Orthorhombic ZrPdIn2 from first principles

The starting structure is a calculated one from the Alexandria database (agm002247309).

r2SCAN: meta-GGA DFT (our DFT code), gave the structure
HSE06: hybrid DFT (our DFT code), at the r2SCAN geometry
PBEsol: plane-wave DFT (our DFT code), relaxed for itself

Computing times, on virtual CPUs of a shared AMD EPYC server
Method | k-points | One run
r2SCAN (our DFT code) | 10×10×6 | 2.5 min on 1 CPU
r2SCAN (VASP) | 10×10×6 | not given
PBEsol (our DFT code) | 10×10×6 | 91 s on 1 CPU
MS1 (VASP) | 10×10×6 | not given
r2SCAN+rVV10 (our DFT code) | 10×10×6 | 85 s on 1 CPU
HSE06 (our DFT code) | 10×10×6 | 50 s on 16 CPUs
One run is the wall time to compute the 8-atom cell from scratch, at fixed geometry with those k-points, plus any analysis of its bands, orbitals and charges, which differs between methods.

HSE06 tends to make a metal's bands too wide and its moments too large, so a GGA is often nearer to measurement. The density of states is a broadened average over interpolated bands, and can be 20% or more from the value at the Fermi level itself.

{"space_group": "Cmcm (No. 63)", "abc_angstrom": [4.433, 10.479, 6.987], "angles": [90, 90, 90], "sites": [["Zr", "4c", 0, 0.073, 0.75], ["Pd", "4c", 0, 0.2008, 0.25], ["In", "8f", 0, 0.6327, 0.042]]}

At 0 K, PBEsol finds no imaginary vibration at the zone centre.

Formation energy (eV/atom): r2SCAN gives −0.490, PBEsol gives −0.447
Volume per atom (Å³): r2SCAN gives 20.28, PBEsol gives 19.80
Bulk modulus (GPa): PBEsol gives 119
Density of states at E_F (states/eV per atom): r2SCAN gives 0.55, HSE06 gives 0.47, PBEsol gives 0.58
Shear modulus (GPa): PBEsol gives 35
Debye temperature from elasticity (K): PBEsol gives 244
Highest phonon at Γ (cm⁻¹): PBEsol gives 200

It has no band gap in r2SCAN. It has none in HSE06 either. The machine-learned potential MACE-MPA-0 has no result, as it relaxes the parent to another structure.